Sn2Ge5Si5 (P3m1)

The starting structure is that of Si (Fd-3m), with 5/12 of the Si replaced by Ge and 1/6 of the Si replaced by Sn in one ordered arrangement.

Quantum ESPRESSO relaxed the cell in PBE, with SPMS 1.0 norm-conserving PBE pseudopotentials, cutoffs of 50 Ry for the orbitals and 200 Ry for the density, and Gaussian smearing of 0.02 eV. That geometry also served for the hybrid PBE0 (VASP). A copy was also relaxed with the machine-learned potential MACE-MPA-0.

Computing times, on virtual CPUs of a shared server
Method | k-points | One run
PBE (Quantum ESPRESSO) | 7×7×1 | 3.2 min on 4 CPUs
TASK (GPAW) | 7×7×1 | not given
PBE0 (VASP) | 4×4×1 | not given
MACE-MPA-0 | n/a | under 1 s on 1 CPU
One run is the wall time to compute the 12-atom cell from scratch, at fixed geometry with those k-points, plus any analysis of its bands, orbitals and charges, which differs between methods.

The PBE0 k-mesh misses a band edge, which was reached by a step of 0.12 eV along the PBE bands.

The crystal is trigonal (P3m1). Its primitive cell in extended XYZ format, in Å:
12
Lattice="2.0464 3.5445 0 2.0464 -3.5445 0 0 0 -20.0702" pbc="T T T"
Si 0 0 -17.789
Si 2.046 1.182 -10.87
Si 0 0 -7.273
Si 0 0 -4.921
Si 2.046 -1.182 -1.729
Ge 2.046 1.182 -18.547
Ge 2.046 -1.182 -14.102
Ge 2.046 -1.182 -11.619
Ge 2.046 -1.182 -4.159
Ge 2.046 1.182 -0.979
Sn 0 0 -15.169
Sn 2.046 1.182 -8.248

Method | Band gap (eV) | Formation energy (eV/atom) | Volume per atom (Å³) | Bulk modulus (GPa)
PBE | 0.00 | 0.099 | 24.26 | n/a
PBE0 | 0.73 | n/a | n/a | n/a
MACE-MPA-0 | n/a | 0.080 | 23.86 | 70

It has no band gap in PBE.

At 0 K, local-orbital LDA in the program CP2K finds no imaginary vibration at the zone centre. In PBE it is unstable against its elements.